Relaxed structures: CaPdAu

One point defect at a time was put into CaPdAu: Ca vacancy; Au-on-Ca antisite; Pd vacancy. The perfect cell has 36 atoms. Its lattice was held, and the atoms relaxed.

CaPdAu (C2/m), relaxed in r2SCAN:
{"group": "C2/m", "cell": {"a": 9.553, "b": 5.529, "c": 5.547, "beta": 125.5}, "sites": [["Au", "4e", 0.25, 0.25, 0], ["Ca", "4i", 0.127, 0.5, 0.3771], ["Pd", "2a", 0, 0, 0], ["Pd", "2c", 0, 0, 0.5]]}

CaPdAu (C2/m), relaxed in PBEsol:
{"group": "C2/m", "cell": {"a": 9.479, "b": 5.478, "c": 5.505, "beta": 125.5}, "sites": [["Au", "4e", 0.25, 0.25, 0], ["Ca", "4i", 0.127, 0.5, 0.3771], ["Pd", "2a", 0, 0, 0], ["Pd", "2c", 0, 0, 0.5]]}

A neutral Ca vacancy in CaPdAu (C2/m), 36-atom cell, relaxed in r2SCAN:
35
Lattice="8.2936 2.7737 3.8889 8.2936 -2.7737 -3.8889 0 5.5474 -7.7778" pbc="T T T"
Pd 8.294 2.794 -11.624
Ca 8.294 1.771 -8.517
Pd 5.463 2.726 -7.816
Pd 11.124 2.726 -7.816
Ca 2.824 4.052 -6.717
Ca 13.763 4.052 -6.717
Au 6.914 1.308 -5.8
Au 9.673 1.308 -5.8
Au 4.167 1.385 -5.803
Au 12.42 1.385 -5.803
Au 4.186 6.911 -5.828
Au 12.401 6.911 -5.828
Ca 6.141 4.18 -5.287
Ca 10.446 4.18 -5.287
Pd 2.761 2.757 -3.864
Pd 13.827 2.757 -3.864
Pd 8.294 -0.016 -3.847
Pd 8.294 2.708 -3.801
Pd 8.294 5.638 -3.789
Ca 5.551 1.501 -2.912
Ca 11.036 1.501 -2.912
Au 6.851 -1.39 -1.976
Au 9.736 -1.39 -1.976
Au 6.909 4.168 -1.942
Au 9.678 4.168 -1.942
Ca 2.762 1.373 -0.958
Ca 13.825 1.373 -0.958
Ca 8.294 1.019 -0.747
Pd 5.472 0.027 -0.059
Pd 11.116 0.027 -0.059
Pd 5.529 2.777 0
Pd 11.058 2.777 0
Ca 8.294 4.171 0.871
Au 6.92 1.481 1.974
Au 9.667 1.481 1.974

A neutral Ca vacancy in CaPdAu (C2/m), 36-atom cell, relaxed in PBEsol:
35
Lattice="8.2172 2.7526 3.8585 8.2172 -2.7526 -3.8585 0 5.5051 -7.717" pbc="T T T"
Pd 8.217 2.769 -11.541
Ca 8.217 1.717 -8.473
Pd 5.412 2.711 -7.755
Pd 11.022 2.711 -7.755
Ca 2.788 4.037 -6.674
Ca 13.646 4.037 -6.674
Au 6.848 1.311 -5.761
Au 9.586 1.311 -5.761
Au 4.12 1.375 -5.769
Au 12.315 1.375 -5.769
Au 4.139 6.866 -5.787
Au 12.296 6.866 -5.787
Ca 6.021 4.143 -5.2
Ca 10.413 4.143 -5.2
Pd 8.217 -0.016 -3.827
Pd 2.741 2.741 -3.84
Pd 8.217 2.689 -3.774
Pd 13.693 2.741 -3.84
Pd 8.217 5.587 -3.765
Ca 5.498 1.471 -2.886
Ca 10.937 1.471 -2.886
Au 6.8 -1.379 -1.953
Au 9.634 -1.379 -1.953
Au 6.848 4.135 -1.922
Au 9.586 4.135 -1.922
Ca 2.737 1.365 -0.957
Ca 13.697 1.365 -0.957
Ca 8.217 1.05 -0.762
Pd 5.426 0.025 -0.051
Pd 11.008 0.025 -0.051
Pd 5.479 2.757 0.001
Pd 10.955 2.757 0.001
Ca 8.217 4.137 0.885
Au 6.855 1.452 1.955
Au 9.58 1.452 1.955

A neutral Au-on-Ca antisite in CaPdAu (C2/m), 36-atom cell, relaxed in r2SCAN:
36
Lattice="8.2936 2.7737 3.8889 8.2936 -2.7737 -3.8889 0 5.5474 -7.7778" pbc="T T T"
Pd 8.294 2.788 -11.64
Ca 8.294 1.62 -8.627
Pd 5.505 2.752 -7.799
Pd 11.082 2.752 -7.799
Au 8.294 4.123 -6.9
Ca 2.805 4.104 -6.737
Ca 13.782 4.104 -6.737
Au 6.907 1.329 -5.813
Au 9.68 1.329 -5.813
Au 4.149 1.393 -5.834
Au 12.438 1.393 -5.834
Au 4.173 6.92 -5.82
Au 12.414 6.92 -5.82
Ca 5.868 4.181 -5.089
Ca 10.719 4.181 -5.089
Pd 8.294 0.004 -3.862
Pd 2.777 2.764 -3.882
Pd 8.294 2.752 -3.859
Pd 13.81 2.764 -3.882
Pd 8.294 5.606 -3.827
Ca 5.55 1.444 -2.894
Ca 11.037 1.444 -2.894
Au 6.866 -1.383 -1.985
Au 9.721 -1.383 -1.985
Au 6.915 4.16 -1.936
Au 9.673 4.16 -1.936
Ca 2.759 1.373 -0.963
Ca 13.828 1.373 -0.963
Ca 8.294 1.133 -0.815
Pd 5.509 0.011 -0.023
Pd 11.078 0.011 -0.023
Pd 5.516 2.779 -0.002
Pd 11.071 2.779 -0.002
Ca 8.294 4.166 0.922
Au 6.914 1.455 1.972
Au 9.673 1.455 1.972

A neutral Au-on-Ca antisite in CaPdAu (C2/m), 36-atom cell, relaxed in PBEsol:
36
Lattice="8.2172 2.7526 3.8585 8.2172 -2.7526 -3.8585 0 5.5051 -7.717" pbc="T T T"
Pd 8.217 2.761 -11.558
Ca 8.217 1.595 -8.564
Pd 5.465 2.74 -7.732
Pd 10.97 2.74 -7.732
Au 8.217 4.101 -6.792
Ca 2.763 4.084 -6.695
Ca 13.672 4.084 -6.695
Au 6.845 1.34 -5.778
Au 9.59 1.34 -5.778
Au 4.124 6.874 -5.778
Au 12.31 6.874 -5.778
Ca 5.753 4.144 -5.018
Ca 10.682 4.144 -5.018
Pd 2.752 2.746 -3.858
Pd 8.217 2.746 -3.853
Pd 13.682 2.746 -3.858
Pd 8.217 0.005 -3.843
Pd 8.217 5.538 -3.826
Ca 5.5 1.42 -2.871
Ca 10.934 1.42 -2.871
Au 6.821 -1.372 -1.953
Au 9.614 -1.372 -1.953
Au 4.111 4.133 -1.937
Au 6.853 4.126 -1.922
Au 9.581 4.126 -1.922
Au 12.323 4.133 -1.937
Ca 2.731 1.364 -0.961
Ca 13.703 1.364 -0.961
Ca 8.217 1.148 -0.822
Pd 5.471 0.005 -0.011
Pd 10.963 0.005 -0.011
Pd 5.467 2.757 -0.001
Pd 10.968 2.757 -0.001
Ca 8.217 4.132 0.926
Au 6.85 1.419 1.947
Au 9.585 1.419 1.947

A neutral Pd vacancy in CaPdAu (C2/m), 36-atom cell, relaxed in r2SCAN:
{"group": "C2/m", "cell": {"a": 9.553, "b": 16.587, "c": 9.553, "beta": 109.0}, "sites": [["Au", "4e", 0.25, 0.25, 0], ["Au", "4f", 0.25, 0.25, 0.5], ["Au", "8j", 0.2445, 0.0822, 0.0002], ["Au", "8j", 0.2488, 0.0833, 0.4986], ["Ca", "4i", 0.0616, 0, 0.6883], ["Ca", "4i", 0.0633, 0.5, 0.1888], ["Ca", "8j", 0.0622, 0.334, 0.6883], ["Ca", "8j", 0.0626, 0.1683, 0.1896], ["Pd", "2d", 0, 0.5, 0.5], ["Pd", "4g", 0, 0.3332, 0], ["Pd", "4h", 0, 0.1669, 0.5], ["Pd", "4i", 0.2487, 0, 0.248], ["Pd", "8j", 0.249, 0.1652, 0.7504]]}

A neutral Pd vacancy in CaPdAu (C2/m), 36-atom cell, relaxed in PBEsol:
{"group": "C2/m", "cell": {"a": 9.479, "b": 16.434, "c": 9.479, "beta": 108.99}, "sites": [["Au", "4e", 0.25, 0.25, 0], ["Au", "4f", 0.25, 0.25, 0.5], ["Au", "8j", 0.2449, 0.0822, 0.0003], ["Au", "8j", 0.249, 0.0833, 0.4988], ["Ca", "4i", 0.0618, 0, 0.6882], ["Ca", "4i", 0.0631, 0.5, 0.1886], ["Ca", "8j", 0.0621, 0.3339, 0.6883], ["Ca", "8j", 0.0628, 0.1682, 0.1898], ["Pd", "2d", 0, 0.5, 0.5], ["Pd", "4g", 0, 0.3331, 0], ["Pd", "4h", 0, 0.1668, 0.5], ["Pd", "4i", 0.2492, 0, 0.2483], ["Pd", "8j", 0.2489, 0.1654, 0.7504]]}
